Relaxed structures: CdTe

The outermost plane of Te on both faces of a (110) film of CdTe was replaced by S or Se. The film has 10 atoms in its cell. They relaxed, at the in-plane lattice that an earlier step gave it.

A (110) film of CdTe, about 12 Å thick, relaxed in PBE (VASP):
10
Lattice="6.6194 0 0 0 4.6806 0 0 0 22.3271" pbc="T T F"
Te 5.003 0 6.273
Cd 3.667 2.34 7.046
Cd 6.456 0 8.719
Te 1.515 2.34 8.848
Te 4.885 0 11.164
Cd 3.204 2.34 11.164
Te 1.515 2.34 13.48
Cd 6.456 0 13.608
Cd 3.667 2.34 15.281
Te 5.003 0 16.054

A (110) film of CdTe, about 12 Å thick, with S for the outermost Te, relaxed in PBE (VASP):
10
Lattice="6.6194 0 0 0 4.6806 0 0 0 22.7803" pbc="T T F"
S 4.862 0 6.958
Cd 3.861 2.34 7.413
Cd 6.449 0 8.954
Te 1.513 2.34 9.018
Te 4.855 0 11.39
Cd 3.147 2.34 11.39
Cd 6.449 0 13.827
Te 1.513 2.34 13.762
Cd 3.861 2.34 15.367
S 4.862 0 15.823

A (110) film of CdTe, about 12 Å thick, with Se for the outermost Te, relaxed in PBE (VASP):
10
Lattice="6.6194 0 0 0 4.6806 0 0 0 22.7803" pbc="T T F"
Se 4.93 0 6.761
Cd 3.788 2.34 7.358
Cd 6.448 0 8.957
Te 1.51 2.34 9.039
Te 4.858 0 11.39
Cd 3.161 2.34 11.39
Te 1.51 2.34 13.742
Cd 6.448 0 13.824
Cd 3.788 2.34 15.422
Se 4.93 0 16.019
